Computed properties of CoRu6 (R-3m)

This crystal was modelled from CoCu6 (R-3m; itself made from Cu by substitution) by replacing Cu by Ru.

PBEsol: plane-wave DFT (VASP), gave the structure
MACE-MPA-0: machine-learned potential, relaxed for itself
r2SCAN: meta-GGA DFT (VASP), at the PBEsol geometry
vdW-DF2: plane-wave DFT (VASP), at the PBEsol geometry

Computing times, on virtual CPUs of a shared AMD EPYC server
Method | k-points | One run
PBEsol (VASP) | 17×17×17 | not given
vdW-DF2 (VASP) | 17×17×17 | not given
r2SCAN (VASP) | 17×17×17 | not given
MACE-MPA-0 | n/a | under 1 s on 1 CPU
PBEsol+DMFT (w2dynamics) | 14×14×14 | 14 min on 16 CPUs
One run is the wall time to compute the 7-atom cell from scratch, at fixed geometry with those k-points, plus any analysis of its bands, orbitals and charges, which differs between methods. DMFT's k-points and times are for primitive cells, which can have fewer atoms, and one run covers its bands and all the iterations of its loop.

vdW-DF2 is the second nonlocal van der Waals functional, made for molecules. The density of states is a broadened average over interpolated bands, and can be 20% or more from the value at the Fermi level itself. The spins were started parallel, and another order may lie lower.

The crystal is trigonal (R-3m). Its primitive cell in extended XYZ format, in Å:
7
Lattice="2.6489 0 0 -1.3245 -2.2941 0 0 1.5294 -14.9831" pbc="T T T"
Co 0 0 0
Ru 0 0 -6.398
Ru 1.324 -0.765 -8.585
Ru 1.324 0.765 -10.765
Ru 0 0 -12.931
Ru 1.324 -0.765 -2.052
Ru 0 -1.529 -4.218

At 0 K, MACE-MPA-0 finds no imaginary vibration at the zone centre. In PBEsol it is unstable against its elements.

Property | Method and value
Formation energy (eV/atom) | PBEsol gives 0.152, MACE-MPA-0 gives 0.150
Spin moment per atom (μB) | PBEsol gives 0.17, r2SCAN gives 0.32, vdW-DF2 gives 0.12
Volume per atom (Å³) | PBEsol gives 13.01, MACE-MPA-0 gives 13.65
Bulk modulus (GPa) | MACE-MPA-0 gives 290
Density of states at E_F (states/eV per atom) | PBEsol gives 1.20, r2SCAN gives 1.06, vdW-DF2 gives 1.22

It has no band gap in PBEsol, and the states at the Fermi level are mainly Ru d and Co d. Dynamical mean-field theory (PBEsol+DMFT in w2dynamics; U = 7.3 eV and J = 0.88 eV on Co d; U = 4.7 eV and J = 0.62 eV on Ru d) describes the paramagnet at 600 K. Such results depend on U and J. The paramagnet is a Fermi liquid. It has a mass enhancement of 1.4 and no large unscreened d moment.